Relaxed structures: Sn2Pt2S3Se5

In a sheet of Sn2Pt2S3Se5, a fraction x of the Sn atoms was replaced by Pb. Every composition used one cell of 12 atoms with 2 of these sites, and the atoms and the in-plane lattice relaxed.

A sheet of Sn2Pt2S3Se5, relaxed in PBE:
12
Lattice="3.7502 0 0 0 12.8855 0 0 0 16.1852" pbc="T T F"
Se 0 8.564 6.44
Se 0 2.154 6.775
S 1.875 5.19 6.787
S 1.875 11.985 6.789
Pt 1.875 3.204 8.125
Sn 0 6.434 8.111
Sn 1.875 9.719 8.071
Pt 0 12.866 8.062
Se 1.875 1.034 9.385
S 0 10.908 9.431
Se 0 4.108 9.552
Se 1.875 7.59 9.74

A sheet of SnPbPt2S3Se5, relaxed in PBE:
12
Lattice="3.7783 0 0 0 13.0529 0 0 0 16.3686" pbc="T T F"
Se 0 8.549 6.475
Se 0 2.21 6.879
S 1.889 5.229 6.892
S 1.889 12.254 6.871
Pt 0 0.02 8.157
Pt 1.889 3.247 8.227
Sn 0 6.479 8.209
Pb 1.889 9.829 8.154
Se 1.889 1.073 9.482
Se 0 4.144 9.645
S 0 11.164 9.555
Se 1.889 7.593 9.859

A sheet of Pb2Pt2S3Se5, relaxed in PBE:
12
Lattice="3.8091 0 0 0 13.2049 0 0 0 16.3958" pbc="T T F"
Se 0 8.755 6.459
Se 0 2.209 6.897
S 1.905 5.175 6.868
S 1.905 12.411 6.893
Pt 0 0.019 8.17
Pt 1.905 3.249 8.242
Pb 0 6.57 8.221
Pb 1.905 9.978 8.17
Se 1.905 1.061 9.492
S 0 11.315 9.562
Se 0 4.09 9.667
Se 1.905 7.795 9.929
